TaNiSi (Pnma)

The starting structure is Materials Project mp-1208557.

Method
VASP relaxed the atoms and the lattice in PBE, with PBE PAW potentials (Si, Ni_pv, Ta_pv), a 520 eV cutoff, Gaussian smearing of 0.1 eV and 4×7×4 k-points along the computed cell's own vectors. The spins are collinear and spin–orbit coupling is left out, so no moment has an orbital part. An atom's moment is the part within a sphere round it, so the atoms' moments needn't add up to the cell's.

Computing times, on virtual CPUs of a shared Intel Xeon server
Method | k-points | Work | Runs | Total CPU time
PBE (VASP) | 4×7×4 | 1 cell of 12 atoms, relaxed | 6 | 2.5 h
A total includes any relaxation, mostly from another method's geometry, and further runs for band edges, spin states, other properties or references, whose cells and meshes can differ.

The PBE formation energy is against the pure elements, each relaxed by the same method, and has no fitted corrections. In a test on known compounds, such values lay typically 0.05 eV per atom from measured enthalpies, and over 0.18 in one case of ten. It doesn't show whether the crystal is stable against other compounds.

Structure
The crystal is orthorhombic (Pnma). Its 12-atom cell in fractional coordinates:
a, b, c = 6.212, 3.692, 7.068 Å; α, β, γ = 90°, 90°, 90°
Si 0.781 0.25 0.1159
Si 0.219 0.75 0.8841
Si 0.719 0.75 0.6159
Si 0.281 0.25 0.3841
Ni 0.6553 0.25 0.4307
Ni 0.3447 0.75 0.5693
Ni 0.8447 0.75 0.9307
Ni 0.1553 0.25 0.0693
Ta 0.5177 0.25 0.8236
Ta 0.4823 0.75 0.1764
Ta 0.9823 0.75 0.3236
Ta 0.0177 0.25 0.6764

Spin moments in μB, in the same order of atoms:
PBE: 0.00 0.00 0.00 0.00 0.00 0.00 0.00 0.00 0.00 0.00 0.00 0.00

Results
Property | Method and value
Net spin moment of the 12-atom cell | PBE gives 0.00 μB
Formation energy | PBE gives −0.687 eV/atom
Volume | PBE gives 13.51 Å³ per atom

In PBE the state given has no atom with a moment of 0.1 μB or more, and no gap or one of under 0.1 eV. Its spins started with sizes of 1.5 μB on Ni. The crystal was first relaxed from a start with parallel spins, and two other patterns of signs were then tried at that geometry. Both ended with much the same moments as the first. An order that wasn't tried may lie lower. The relaxation kept the symmetry of the atoms and their starting spins. Any distortions of under 0.02 Å were then averaged out.